Relaxed structures: MoSSe

Sheets with different numbers of (0001) layers were taken from layered MoSSe, stacked as in the bulk. Indices refer to the conventional cell of the ordered crystal (R3m). Each sheet stands free in vacuum, and its atoms and in-plane lattice relaxed.

MoSSe (R3m), relaxed in r2SCAN+D3(BJ):
{"group": "R3m", "cell": {"a": 3.237, "c": 18.933}, "sites": [["Mo", "3a", 0, 0, 0.0028], ["S", "3a", 0, 0, 0.4163], ["Se", "3a", 0, 0, 0.2469]]}

A sheet of MoSSe (R3m), 1 layer, relaxed in r2SCAN+D3(BJ):
3
Lattice="3.2365 0 0 -1.6183 2.8029 0 0 0 16.2605" pbc="T T F"
S 1.618 0.934 6.521
Mo 0 0 8.043
Se 1.618 0.934 9.733

A sheet of MoSSe (R3m), 2 layers, relaxed in r2SCAN+D3(BJ):
6
Lattice="3.2365 0 0 -1.6183 2.8029 0 0 0 22.6076" pbc="T T F"
S 1.618 0.934 6.514
Mo 0 0 8.036
Se 1.618 0.934 9.724
S 0 1.869 12.877
Mo 1.618 0.934 14.398
Se 0 1.869 16.087

A sheet of MoSSe (R3m), 2 layers, relaxed in rVV10:
6
Lattice="3.2843 0 0 -1.6421 2.8442 0 0 0 22.6076" pbc="T T F"
S 1.642 0.948 6.473
Mo 0 0 8.014
Se 1.642 0.948 9.735
S 0 1.896 12.87
Mo 1.642 0.948 14.412
Se 0 1.896 16.134

A sheet of MoSSe (R3m), 3 layers, relaxed in r2SCAN+D3(BJ):
9
Lattice="3.2363 0 0 -1.6181 2.8027 0 0 0 28.9546" pbc="T T F"
S 1.618 0.934 6.512
Mo 0 0 8.034
Se 1.618 0.934 9.722
S 0 1.868 12.87
Mo 1.618 0.934 14.391
Se 0 1.868 16.078
S 0 0 19.226
Mo 0 1.868 20.747
Se 0 0 22.436

A sheet of MoSSe (R3m), 3 layers, relaxed in rVV10:
9
Lattice="3.2854 0 0 -1.6427 2.8452 0 0 0 28.9546" pbc="T T F"
S 1.643 0.948 6.456
Mo 0 0 7.996
Se 1.643 0.948 9.718
S 0 1.897 12.845
Mo 1.643 0.948 14.386
Se 0 1.897 16.107
S 0 0 19.235
Mo 0 1.897 20.776
Se 0 0 22.498

A sheet of MoSSe (R3m), 4 layers, relaxed in r2SCAN+D3(BJ):
12
Lattice="3.2373 0 0 -1.6186 2.8036 0 0 0 35.3017" pbc="T T F"
S 1.619 0.935 6.515
Mo 0 0 8.036
Se 1.619 0.935 9.723
S 0 1.869 12.865
Mo 1.619 0.935 14.385
Se 0 1.869 16.072
S 0 0 19.22
Mo 0 1.869 20.739
Se 0 0 22.427
S 1.619 0.935 25.577
Mo 0 0 27.096
Se 1.619 0.935 28.784

A sheet of MoSSe (R3m), 4 layers, relaxed in rVV10:
12
Lattice="3.2874 0 0 -1.6437 2.847 0 0 0 35.3017" pbc="T T F"
S 1.644 0.949 6.458
Mo 0 0 7.997
Se 1.644 0.949 9.717
S 0 1.898 12.829
Mo 1.644 0.949 14.368
Se 0 1.898 16.089
S 0 0 19.206
Mo 0 1.898 20.746
Se 0 0 22.467
S 1.644 0.949 25.588
Mo 0 0 27.127
Se 1.644 0.949 28.847
